NiZn5O6 (P3m1)

NiZn5O6 was derived from MnZn5O6 (P3m1; itself made from ZnO by substitution) by replacing Mn by Ni.

VASP relaxed the cell in PBEsol, with PBE PAW potentials (O, Ni, Zn), a 520 eV cutoff, Gaussian smearing of 0.1 eV. A copy was also relaxed with the machine-learned potential PET-OMat-S.

Computing times, on virtual CPUs of a shared server
Method | k-points | One run
PBEsol (VASP) | 11×11×2 | 2.8 min on 6 CPUs
PET-OMat-S | n/a | under 1 s on 1 CPU
One run is the wall time to compute the 12-atom cell from scratch, at fixed geometry with those k-points, plus any analysis of its bands, orbitals and charges, which differs between methods.

PBEsol often misses the gap of magnetic compounds like this one. The spins were started parallel, and another order may lie lower.

Property | Method and value
Formation energy (eV/atom) | PBEsol gives −1.315
Spin moment per atom (μB) | PBEsol gives 0.17
Volume per atom (Å³) | PBEsol gives 11.71, PET-OMat-S gives 12.36
Bulk modulus (GPa) | PET-OMat-S gives 128

It has no band gap in PBEsol, and the states at the Fermi level are mainly Ni d.

At 0 K, PET-OMat-S finds no imaginary vibration in a supercell of 48 atoms.

{"space_group": "P3m1 (No. 156)", "abc_angstrom": [3.225, 3.225, 15.6], "angles": [90, 90, 120], "sites": [["O", "1b", 0.3333, 0.6667, 0.2954], ["O", "1a", 0, 0, 0.1274], ["O", "1b", 0.3333, 0.6667, 0.6238], ["O", "1a", 0, 0, 0.4639], ["O", "1b", 0.3333, 0.6667, 0.9593], ["O", "1a", 0, 0, 0.7911], ["Ni", "1b", 0.3333, 0.6667, 0.4989], ["Zn", "1b", 0.3333, 0.6667, 0.168], ["Zn", "1a", 0, 0, 0.0002], ["Zn", "1a", 0, 0, 0.3362], ["Zn", "1b", 0.3333, 0.6667, 0.8323], ["Zn", "1a", 0, 0, 0.6641]]}